TiIr4Al3 (P4/mmm)

TiIr4Al3 was built from TiRu4Al3 (I4/mmm) by rearranging the Al and Ti atoms into a pattern of space group P4/mmm, then replacing Ru by Ir.

Method
Structure relaxed by r2SCAN in the program VASP. Relaxed separately: PBEsol (VASP) and the machine-learned potential PET-OMat-S.

Computing times, on virtual CPUs of a shared Intel Xeon server
Method | k-points | One run
r2SCAN (VASP) | 7×7×13 | not given
r2SCAN (GPAW) | 7×7×13 | 2.4 min on 8 CPUs
PBEsol (VASP) | 7×7×13 | not given
mBEEF (VASP) | 7×7×13 | not given
PET-OMat-S | n/a | under 1 s on 1 CPU
One run is the wall time to compute the 8-atom cell from scratch, at fixed geometry with those k-points, plus any analysis of its bands, orbitals and charges, which differs between methods.

The density of states is a broadened average over interpolated bands, and can be 20% or more from the value at the Fermi level itself.

Structure
The crystal is tetragonal, P4/mmm (No. 123), with a = 5.843 Å, c = 3.261 Å. Its sites are Al 1c (1/2, 1/2, 0), 2f (0, 1/2, 0); Ti 1a (0, 0, 0); Ir 4k (0.251, 0.251, 1/2).

Properties
Formation energy (eV/atom): r2SCAN gives −1.057, PBEsol gives −0.944, PET-OMat-S gives −0.947
Volume per atom (Å³): r2SCAN gives 13.91, PBEsol gives 13.80, PET-OMat-S gives 14.16
Bulk modulus (GPa): PET-OMat-S gives 225
Density of states at E_F (states/eV per atom): r2SCAN gives 0.19, PBEsol gives 0.20

It has no band gap in r2SCAN, and the states at the Fermi level are mainly Ir d.

Stability
At 0 K, PET-OMat-S finds no imaginary vibration in a supercell of 16 atoms.